Crystal record: NiFe9 (P-6m2)

NiFe9 was derived from NiCu9 (P-6m2; itself made from Cu by substitution) by replacing Cu by Fe.

How was it computed?
The geometry is from r2SCAN (VASP, 500 eV cutoff) under symmetry constraints. Values from PBEsol (VASP) and the machine-learned potential MACE-MPA-0 follow a separate relaxation.

Computing times, on virtual CPUs of a shared Intel Xeon server
Method | k-points | One run
r2SCAN (VASP) | 15×15×2 | not given
r2SCAN (GPAW) | 15×15×2 | 11 min on 8 CPUs
PBEsol (VASP) | 15×15×2 | not given
LAK (VASP) | 15×15×2 | not given
MACE-MPA-0 | n/a | under 1 s on 1 CPU
One run is the wall time to compute the 10-atom cell from scratch, at fixed geometry with those k-points, plus any analysis of its bands, orbitals and charges, which differs between methods.

r2SCAN tends to overstate a metal's moments. The density of states is a broadened average over interpolated bands, and can be 20% or more from the value at the Fermi level itself. The spins were started parallel, and another order may lie lower.

Where are the atoms?
The crystal is hexagonal (P-6m2). Its primitive cell in extended XYZ format, in Å:
10
Lattice="1.2586 0 2.18 1.2586 0 -2.18 0 21.6518 0" pbc="T T T"
Ni 0 10.826 0
Fe 0 15.063 0
Fe 1.259 17.256 -0.727
Fe 0 19.454 0
Fe 1.259 0 -0.727
Fe 0 2.198 0
Fe 1.259 4.396 -0.727
Fe 0 6.589 0
Fe 1.259 8.767 -0.727
Fe 1.259 12.885 -0.727

What is known of its stability?
At 0 K, MACE-MPA-0 finds no imaginary vibration at the zone centre. In r2SCAN it is unstable against its elements.

What does the calculation predict?
Property | r2SCAN | PBEsol | MACE-MPA-0
Formation energy (eV/atom) | 0.137 | 0.004 | 0.115
Spin moment per atom (μB) | 2.51 | 0.16 | n/a
Volume per atom (Å³) | 11.88 | 9.91 | 10.81
Bulk modulus (GPa) | n/a | n/a | 68
Density of states at E_F (states/eV per atom) | 1.06 | 1.28 | n/a

It has no band gap in r2SCAN, and the states at the Fermi level are mainly Fe d. The force field EAM disagrees on the bulk modulus, giving 111 GPa.